Trigonal Cu3VSeS3 from first principles

This crystal was derived from Cu3VTe4 (P-43m) by replacing Te by Se, then replacing 75% of the Se by S in an ordered pattern.

How was it computed?
Structure relaxed by PBEsol in the program VASP. Relaxed separately: the machine-learned potential PET-OMat-S.

Computing times, on virtual CPUs of a shared server
Method | k-points | One run
PBEsol (VASP) | 5×5×5 | 96 s on 1 CPU
PET-OMat-S | n/a | under 1 s on 1 CPU
One run is the wall time to compute the 8-atom cell from scratch, at fixed geometry with those k-points, plus any analysis of its bands, orbitals and charges, which differs between methods.

The formation energy's elemental references include the S8 molecule.

What does the calculation predict?
Property | Method and value
Band gap (eV) | PBEsol gives 0.96
Formation energy (eV/atom) | PBEsol gives −0.593, PET-OMat-S gives −0.587
Volume per atom (Å³) | PBEsol gives 19.33, PET-OMat-S gives 20.36
Bulk modulus (GPa) | PET-OMat-S gives 42
Harmonic-mean electron mass (m_e) | PBEsol gives 1.597
Harmonic-mean hole mass (m_e) | PBEsol gives 0.63

In PBEsol the gap is indirect; the valence edge is mainly Cu d and S p.

What is known of its stability?
At 0 K, PET-OMat-S finds no imaginary vibration in a supercell of 64 atoms.

Where are the atoms?
The crystal is trigonal (R3m). Its primitive cell in fractional coordinates:
a, b, c = 5.368, 5.368, 5.368 Å; α, β, γ = 88.83°, 88.83°, 91.17°
V 0.9997 0.9997 0.0003
Cu 0.9947 0.5027 0.0053
Cu 0.9947 0.9947 0.4973
Cu 0.5027 0.9947 0.0053
Se 0.2567 0.2567 0.7433
S 0.229 0.7612 0.2388
S 0.7612 0.7612 0.771
S 0.7612 0.229 0.2388